Tetragonal Mg4RhZn from first principles

This crystal was derived from Mg4RhCu (P4/mmm) by replacing Cu by Zn.

The geometry is from r2SCAN (our DFT code, 500 eV cutoff) under symmetry constraints. Values from the hybrid HSE06 (our DFT code) follow a separate relaxation.

Computing times, on virtual CPUs of a shared AMD EPYC server
Method | k-points | One run
r2SCAN (our DFT code) | 12×12×4 | 65 s on 1 CPU
r2SCAN+SOC (our DFT code) | 12×12×4 | 78 s on 1 CPU
HSE06 (our DFT code) | 10×10×3 | 72 s on 4 CPUs
One run is the wall time to compute the 6-atom cell from scratch, at fixed geometry with those k-points, plus any analysis of its bands, orbitals and charges, which differs between methods.

The plasma energy is the unscreened one, from the bands' slopes on the Fermi surface, which was sampled on a fine grid of its own, and not on the k-mesh. It is not the plasmon's energy, which is shifted by transitions between bands. Among metals that have been measured, Drude fits to optical data mostly come within 10% of such values for simple and noble metals. They are up to about 40% lower for transition metals and their compounds, and lower still for strongly correlated ones. The mean over directions is a root mean square. The product ρλ of resistivity and mean free path follows from the Fermi surface alone, which was sampled on a fine grid of its own, and not on the k-mesh. It assumes one mean free path λ for all electrons, and gives neither ρ nor λ by itself. The smaller it is, the less resistivity a thin film's or wire's surfaces add. As a guide to real films it is rough: among metals that have been measured, fits to resistivity against thickness match it for some, and are larger for most, at times tenfold. The mean over directions is a harmonic one. HSE06 tends to make a metal's bands too wide and its moments too large, so a GGA is often nearer to measurement.

The crystal is tetragonal (P4/mmm). Its primitive cell in POSCAR format:
Mg4RhZn
1.0
3.2336 0 0
0 3.2336 0
0 0 10.2104
Mg Zn Rh
4 1 1
Direct
0 0 0.3392
0 0 0.6608
0.5 0.5 0.1369
0.5 0.5 0.8631
0.5 0.5 0.5
0 0 0

At 0 K, PBEsol in our DFT code finds an imaginary vibration in a supercell of 192 atoms, which may only come from too few k-points, though PBEsol in the program VASP finds no imaginary vibration at the zone centre.

Property | r2SCAN | HSE06
Formation energy (eV/atom) | −0.240 | −0.288
Volume per atom (Å³) | 17.79 | 17.98
Drude plasma energy (mean over directions), in eV | 5.70 | n/a
Resistivity times mean free path, ρλ (mean over directions), in 10⁻¹⁶ Ω m² | 15.2 | n/a

It has no band gap in r2SCAN. It has none in HSE06 either. With a finer grid through the Fermi surface, r2SCAN gives a Drude plasma energy (mean over directions) of 5.82 eV.